Bi2Br3I3 (Cm)

The starting structure is that of BiI3 (P-31m), with half of the I replaced by Br in one ordered arrangement.

How was it computed?
Structure relaxed by PBE+D3(BJ) in the program GPAW. Also run on that structure: the hybrid PBE0@PBE (GPAW). Relaxed separately: the machine-learned potential MACE-MPA-0+D3(BJ).

Computing times, on virtual CPUs of a shared server
Method | k-points | One run
PBE+D3(BJ) (GPAW) | 4×4×4 | 2.1 min on 2 CPUs
r2SCAN+rVV10 (VASP) | 4×4×4 | not given
PBE0@PBE (GPAW) | 2×2×2 | 76 s on 2 CPUs
MACE-MPA-0+D3(BJ) | n/a | under 1 s on 1 CPU
One run is the wall time to compute the 8-atom cell from scratch, at fixed geometry with those k-points, plus any analysis of its bands, orbitals and charges, which differs between methods.

Spin-orbit coupling is left out of the properties listed below, though the crystal holds Bi and I. The formation energy's elemental references include the Br2 molecule and the I2 molecule.

What does the calculation predict?
Property | Method and value
Band gap (eV) | PBE+D3(BJ) gives 2.28, PBE0@PBE gives 3.63
Formation energy (eV/atom) | PBE+D3(BJ) gives −0.885, MACE-MPA-0+D3(BJ) gives −0.939
Volume per atom (Å³) | PBE+D3(BJ) gives 39.38, MACE-MPA-0+D3(BJ) gives 39.98
Bulk modulus (GPa) | MACE-MPA-0+D3(BJ) gives 8
Harmonic-mean electron mass (m_e) | PBE+D3(BJ) gives 0.447

In PBE+D3(BJ) the gap is direct; the valence edge is mainly I p.

What is known of its stability?
At 0 K, MACE-MPA-0+D3(BJ) finds no imaginary vibration in a supercell of 64 atoms.

Where are the atoms?
The crystal is monoclinic (Cm). Its primitive cell in extended XYZ format, in Å:
8
Lattice="3.6561 -6.3662 0.0609 3.6561 6.3662 0.0609 0.115 0 6.7703" pbc="T T T"
Br 2.589 0 5.26
Br 4.852 4.165 1.735
Br 4.852 -4.165 1.735
I 2.57 -4.258 4.971
I 2.57 4.258 4.971
I 4.878 0 1.954
Bi 3.642 2.118 0.086
Bi 3.642 -2.118 0.086